Relaxed structures: Ta3CN2

In Ta3CN2, one Ta atom in 18 (6-fold site) was replaced by Ti, Hf or Bi. All runs used one cell of 36 atoms, in which the atoms and the lattice relaxed.

Ta3CN2 (Cm), relaxed in PBE:
{"group": "Cm", "cell": {"a": 5.216, "b": 9.221, "c": 2.935, "beta": 90.01}, "sites": [["C", "2a", 0.3926, 0, 0], ["N", "4b", 0.307, 0.3042, 0.9999], ["Ta", "2a", 0.4927, 0.5, 0.0007], ["Ta", "4b", 0.0003, 0.3344, 0.4998]]}

Ti substituting for Ta (6-fold site) in Ta3CN2 (Cm), 1 in 18, relaxed in PBE:
36
Lattice="5.8603 0.0007 -5.202 -5.862 4.6099 -2.6035 5.8621 4.6094 2.6024" pbc="T T T"
Ta -0.002 4.601 -7.753
Ti 1.465 3.083 -5.21
Ta 4.37 3.083 -5.206
Ta 1.464 6.132 -5.202
Ta 4.395 6.138 -5.207
C 0.009 4.609 -4.657
C 2.918 4.609 -4.657
C -2.926 4.609 -4.643
C 5.857 4.611 -4.644
N 2.922 1.814 -4.196
N 5.858 1.808 -4.198
N 2.935 7.414 -4.197
N 5.866 7.402 -4.192
Ta 1.465 1.525 -2.617
Ta 4.396 1.527 -2.604
Ta -2.932 4.6 -2.554
Ta -0.003 4.609 -2.572
Ta 2.931 4.613 -2.572
Ta 5.857 4.618 -2.556
Ta 8.793 4.615 -2.551
Ta 1.472 7.695 -2.604
Ta 4.422 7.691 -2.602
N -2.936 2.792 -1.593
N -0.001 2.803 -1.601
N 2.926 2.806 -1.601
N 5.86 2.807 -1.596
N -2.933 6.417 -1.601
N 0.001 6.415 -1.602
N 2.934 6.416 -1.599
N 5.869 6.423 -1.594
Ta 1.459 3.085 -0.004
Ta 4.396 3.085 -0.002
Ta 1.466 6.149 0.002
Ta 4.397 6.135 -0.003
C 2.927 4.611 0.562
C 5.863 4.608 0.566

Hf substituting for Ta (6-fold site) in Ta3CN2 (Cm), 1 in 18, relaxed in PBE:
36
Lattice="5.8884 0.0012 -5.2183 -5.8898 4.6251 -2.6118 5.89 4.6243 2.61" pbc="T T T"
Ta -0.007 4.624 -7.783
Hf 1.472 3.078 -5.226
Ta 4.43 3.098 -5.222
Ta 1.471 6.164 -5.22
Ta 4.419 6.167 -5.231
C 5.893 4.631 -4.662
C -0.031 4.652 -4.656
C 2.974 4.655 -4.66
C -2.948 4.623 -4.649
N 2.97 1.802 -4.192
N 5.893 1.816 -4.208
N 2.942 7.445 -4.215
N 5.861 7.426 -4.232
Ta 1.471 1.517 -2.602
Ta 4.413 1.538 -2.607
Ta -2.941 4.622 -2.563
Ta -0.002 4.626 -2.572
Ta 2.947 4.626 -2.575
Ta 5.885 4.625 -2.567
Ta 8.834 4.626 -2.565
Ta 1.472 7.721 -2.616
Ta 4.405 7.722 -2.612
N -2.912 2.798 -1.624
N 0.004 2.81 -1.605
N 2.942 2.814 -1.602
N 5.884 2.821 -1.602
N -2.945 6.44 -1.607
N 0 6.435 -1.615
N 2.942 6.432 -1.611
N 5.861 6.424 -1.584
Ta 1.474 3.095 -0.004
Ta 4.417 3.097 -0.003
Ta 4.418 6.146 -0.006
Ta 1.475 6.154 -0.017
C 2.944 4.624 0.56
C 5.887 4.619 0.571

Bi substituting for Ta (6-fold site) in Ta3CN2 (Cm), 1 in 18, relaxed in PBE:
36
Lattice="5.9483 0.0139 -5.2563 -5.951 4.666 -2.6436 5.9506 4.6514 2.6185" pbc="T T T"
Ta 4.543 3.13 -5.269
Ta 4.46 6.234 -5.326
Ta 1.483 6.271 -5.26
Ta 5.925 0.022 -5.248
Bi 1.492 3.181 -5.23
C -2.981 4.659 -4.705
C 5.969 4.692 -4.706
C -0.118 4.753 -4.617
C 3.096 4.765 -4.617
N 5.776 7.534 -4.396
N 2.969 7.512 -4.268
N 3.137 1.719 -4.201
N 5.966 1.832 -4.233
Ta 1.479 7.786 -2.655
Ta 4.387 7.772 -2.663
Ta 1.486 1.5 -2.626
Ta 4.461 1.562 -2.612
Ta 5.926 4.627 -2.592
Ta 8.93 4.643 -2.596
Ta -2.955 4.68 -2.625
Ta 0.006 4.674 -2.566
Ta 2.972 4.652 -2.566
N -2.789 2.878 -1.763
N 0.002 6.489 -1.652
N 0.024 2.825 -1.63
N 2.967 2.821 -1.616
N 5.929 2.845 -1.612
N 5.782 6.365 -1.59
N -2.985 6.492 -1.63
N 2.963 6.476 -1.645
Ta 1.498 3.117 -0.006
Ta 4.46 3.12 -0.007
Ta 1.486 6.225 -0.048
Ta 4.459 6.153 -0.015
C 5.947 4.637 0.556
C 2.959 4.666 0.551
